Relaxed structures: Si4GeC3

In Si4GeC3, every Si atom was replaced by Ti, Sn or Ta. Each began in the structure of Si4GeC3, and the atoms and the lattice relaxed within its symmetry.

Ti4GeC3 (P-43m), relaxed in PBE (GPAW):
{"group": "P-43m", "cell": {"a": 4.978}, "sites": [["C", "3c", 0, 0.5, 0.5], ["Ge", "1a", 0, 0, 0], ["Ti", "4e", 0.2846, 0.2846, 0.2846]]}

Ta4GeC3 (P-43m), unstable to distortion according to a learned potential, relaxed in PBE (GPAW):
{"group": "P-43m", "cell": {"a": 5.081}, "sites": [["C", "3c", 0, 0.5, 0.5], ["Ge", "1a", 0, 0, 0], ["Ta", "4e", 0.2902, 0.2902, 0.2902]]}
